Computed properties of Ni3Sn2Sb2 (C2/m)

The starting structure is that of Ni3Sn4 (C2/m), with half of the Sn replaced by Sb in one ordered arrangement.

Method
The geometry is from PBE (VASP, 450 eV cutoff) under symmetry constraints. Values from the machine-learned potential PET-OMat-S follow a separate relaxation.

Computing times, on virtual CPUs of a shared server
Method | k-points | One run
PBE (VASP) | 9×9×7 | 4.2 min on 6 CPUs
PET-OMat-S | n/a | under 1 s on 1 CPU
One run is the wall time to compute the 7-atom cell from scratch, at fixed geometry with those k-points, plus any analysis of its bands, orbitals and charges, which differs between methods.

The density of states is a broadened average over interpolated bands, and can be 20% or more from the value at the Fermi level itself. The properties listed below are for a state with no moment on Ni.

Structure
The crystal is monoclinic (C2/m). Its primitive cell in POSCAR format:
Ni3Sn2Sb2
1.0
6.1619 -2.0477 0.1198
6.1619 2.0477 0.1198
-1.2603 0 5.1524
Ni Sn Sb
3 2 2
Direct
0 0 0
0.7793 0.7793 0.6718
0.2207 0.2207 0.3282
0.5712 0.5712 0.3073
0.4288 0.4288 0.6927
0.8283 0.8283 0.1916
0.1717 0.1717 0.8084

Properties
Property | PBE | PET-OMat-S
Formation energy (eV/atom) | −0.193 | −0.197
Volume per atom (Å³) | 18.66 | 18.47
Bulk modulus (GPa) | n/a | 95
Density of states at E_F (states/eV per atom) | 0.44 | n/a

It has no band gap in PBE, and the states at the Fermi level are mainly Ni d.

Stability
At 0 K, PET-OMat-S finds no imaginary vibration in a supercell of 56 atoms.